Computed properties of Mg4SnO5 (R-3m)

This crystal was built from Mg4ZnO5 (R-3m; itself made from MgO by substitution) by replacing Zn by Sn.

How was it computed?
PBE: plane-wave DFT, gave the structure
MACE-MPA-0: machine-learned potential, relaxed for itself
r2SCAN: meta-GGA DFT, at the PBE geometry

Computing times, on virtual CPUs of a shared Intel Xeon (Granite Rapids) server
Method | k-points | One run
PBE | 12×12×12 | 2.1 min on 1 CPU
r2SCAN | 12×12×12 | 3 min on 1 CPU
MACE-MPA-0 | n/a | under 1 s on 1 CPU
One run is the wall time to compute the 10-atom cell from scratch, at fixed geometry with those k-points, plus any analysis of its bands, orbitals and charges, which differs between methods.

A machine-learned potential finds that this structure, once disturbed, distorts and gains at least 100 meV per atom.

Where are the atoms?
The crystal is trigonal (R-3m). Its primitive cell in JSON:
{"lattice_angstrom": [[3.0873, 0.0, 0.0], [1.5436, 0.0, 2.6737], [-1.5436, -13.1761, -0.8912]], "species": ["O", "O", "O", "O", "O", "Mg", "Mg", "Mg", "Mg", "Sn"], "fractional": [[0.0, 0.0, 0.0], [0.6051, 0.6051, 0.8153], [0.2117, 0.2117, 0.635], [0.7883, 0.7883, 0.365], [0.3949, 0.3949, 0.1847], [0.6975, 0.6975, 0.0924], [0.3025, 0.3025, 0.9076], [0.9075, 0.9075, 0.7226], [0.0925, 0.0925, 0.2774], [0.5, 0.5, 0.5]]}

What is known of its stability?
At 0 K, MACE-MPA-0 finds it unstable, with imaginary vibration at the zone centre (down to 73i cm⁻¹).

What does the calculation predict?
Property | Method and value
Band gap (eV) | PBE gives 0.68, r2SCAN gives 0.68
Formation energy (eV/atom) | PBE gives −2.228, MACE-MPA-0 gives −2.391
Volume per atom (Å³) | PBE gives 10.88, MACE-MPA-0 gives 10.91
Bulk modulus (GPa) | MACE-MPA-0 gives 137

In PBE the gap is indirect; the valence edge is mainly O p and Sn s; the conduction edge is mainly O p and Sn p.